Computed properties of RuPtCu2Al4 (Cmm2)

The starting structure is that of IrCuAl2 (Cmme), with Ir replaced by equal parts of Ru and Pt in one ordered arrangement.

Method
Structure relaxed by PBE in the program VASP. Relaxed separately: the machine-learned potential PET-OMat-S.

Computing times, on virtual CPUs of a shared server
Method | k-points | One run
PBE (VASP) | 9×9×7 | 3 min on 1 CPU
r2SCAN+rVV10 (VASP) | 9×9×7 | 11 min on 2 CPUs
PET-OMat-S | n/a | under 1 s on 1 CPU
One run is the wall time to compute the 8-atom cell from scratch, at fixed geometry with those k-points, plus any analysis of its bands, orbitals and charges, which differs between methods.

The density of states is a broadened average over interpolated bands, and can be 20% or more from the value at the Fermi level itself.

Structure
The crystal is orthorhombic (Cmm2). Its primitive cell in JSON:
{"lattice_angstrom": [[2.5652, -4.0856, 0.0], [2.5652, 4.0856, 0.0], [0.0, 0.0, 5.2555]], "species": ["Al", "Al", "Al", "Al", "Cu", "Cu", "Ru", "Pt"], "fractional": [[0.0, 0.5, 0.4932], [0.5, 0.0, 0.4932], [0.0, 0.0, 0.8298], [0.5, 0.5, 0.1731], [0.0, 0.5, 0.0031], [0.5, 0.0, 0.0031], [0.0, 0.0, 0.3237], [0.5, 0.5, 0.681]]}

Properties
Formation energy (eV/atom): PBE gives −0.620, PET-OMat-S gives −0.608
Bulk modulus (GPa): PET-OMat-S gives 160
Density of states within 0.4 eV of E_F (states/eV per atom): PBE gives 0.10

Stability
At 0 K, PET-OMat-S finds no imaginary vibration in a supercell of 64 atoms.